Relaxed structures: TiIrCuAl6

In TiIrCuAl6, every Cu atom was replaced by Ru, Rh or Ag. Each began in the structure of TiIrCuAl6, and the atoms and the lattice relaxed within its symmetry.

TiIrCuAl6 (P4mm), relaxed in MS-PBEl (VASP):
{"group": "P4mm", "cell": {"a": 4.237, "c": 8.78}, "sites": [["Al", "2c", 0, 0.5, 0.184], ["Al", "2c", 0, 0.5, 0.5018], ["Al", "2c", 0, 0.5, 0.8156], ["Cu", "1a", 0, 0, 0.339], ["Ir", "1a", 0, 0, 0.6548], ["Ti", "1a", 0, 0, 0.0033]]}

TiIrRuAl6 (P4mm), relaxed in PBEsol (our DFT code):
{"group": "P4mm", "cell": {"a": 4.362, "c": 8.305}, "sites": [["Al", "2c", 0, 0.5, 0.1755], ["Al", "2c", 0, 0.5, 0.4976], ["Al", "2c", 0, 0.5, 0.8267], ["Ir", "1a", 0, 0, 0.6768], ["Ru", "1a", 0, 0, 0.3218], ["Ti", "1a", 0, 0, 0.0021]]}

TiIrRuAl6 (P4mm), relaxed in MS-PBEl (VASP):
{"group": "P4mm", "cell": {"a": 4.394, "c": 8.324}, "sites": [["Al", "2c", 0, 0.5, 0.1757], ["Al", "2c", 0, 0.5, 0.4979], ["Al", "2c", 0, 0.5, 0.8259], ["Ir", "1a", 0, 0, 0.6777], ["Ru", "1a", 0, 0, 0.3212], ["Ti", "1a", 0, 0, 0.002]]}

TiIrRhAl6 (P4mm), relaxed in PBEsol (our DFT code):
{"group": "P4mm", "cell": {"a": 4.266, "c": 8.615}, "sites": [["Al", "2c", 0, 0.5, 0.1785], ["Al", "2c", 0, 0.5, 0.5003], ["Al", "2c", 0, 0.5, 0.8214], ["Ir", "1a", 0, 0, 0.6665], ["Rh", "1a", 0, 0, 0.3333], ["Ti", "1a", 0, 0, 0.9997]]}

TiIrRhAl6 (P4mm), relaxed in MS-PBEl (VASP):
{"group": "P4mm", "cell": {"a": 4.298, "c": 8.625}, "sites": [["Al", "2c", 0, 0.5, 0.1784], ["Al", "2c", 0, 0.5, 0.5005], ["Al", "2c", 0, 0.5, 0.8211], ["Ir", "1a", 0, 0, 0.6677], ["Rh", "1a", 0, 0, 0.3327], ["Ti", "1a", 0, 0, 0.9996]]}

TiIrAgAl6 (P4mm), unstable to distortion according to a learned potential, relaxed in PBEsol (our DFT code):
{"group": "P4mm", "cell": {"a": 4.284, "c": 8.894}, "sites": [["Ag", "1a", 0, 0, 0.3376], ["Al", "2c", 0, 0.5, 0.1684], ["Al", "2c", 0, 0.5, 0.5133], ["Al", "2c", 0, 0.5, 0.8188], ["Ir", "1a", 0, 0, 0.6631], ["Ti", "1a", 0, 0, 0.9982]]}

TiIrAgAl6 (P4mm), unstable to distortion according to a learned potential, relaxed in MS-PBEl (VASP):
{"group": "P4mm", "cell": {"a": 4.301, "c": 8.963}, "sites": [["Ag", "1a", 0, 0, 0.3388], ["Al", "2c", 0, 0.5, 0.1692], ["Al", "2c", 0, 0.5, 0.5135], ["Al", "2c", 0, 0.5, 0.8175], ["Ir", "1a", 0, 0, 0.6627], ["Ti", "1a", 0, 0, 0.9982]]}

TiIrAgAl6 (P4mm), held on the lattice of TiIrCuAl6, relaxed in r2SCAN (our DFT code):
{"group": "P4mm", "cell": {"a": 4.229, "c": 8.763}, "sites": [["Ag", "1a", 0, 0, 0.337], ["Al", "2c", 0, 0.5, 0.1685], ["Al", "2c", 0, 0.5, 0.5122], ["Al", "2c", 0, 0.5, 0.8197], ["Ir", "1a", 0, 0, 0.6633], ["Ti", "1a", 0, 0, 0.9988]]}

TiIrAgAl6 (P4mm), held on the lattice of TiIrCuAl6, relaxed in PBEsol (our DFT code):
{"group": "P4mm", "cell": {"a": 4.221, "c": 8.705}, "sites": [["Ag", "1a", 0, 0, 0.3367], ["Al", "2c", 0, 0.5, 0.168], ["Al", "2c", 0, 0.5, 0.5114], ["Al", "2c", 0, 0.5, 0.8211], ["Ir", "1a", 0, 0, 0.6635], ["Ti", "1a", 0, 0, 0.9987]]}

TiIrAgAl6 (P4mm), held on the lattice of TiIrCuAl6, relaxed in MS-PBEl (VASP):
{"group": "P4mm", "cell": {"a": 4.237, "c": 8.781}, "sites": [["Ag", "1a", 0, 0, 0.3378], ["Al", "2c", 0, 0.5, 0.1688], ["Al", "2c", 0, 0.5, 0.5116], ["Al", "2c", 0, 0.5, 0.8198], ["Ir", "1a", 0, 0, 0.6631], ["Ti", "1a", 0, 0, 0.9987]]}
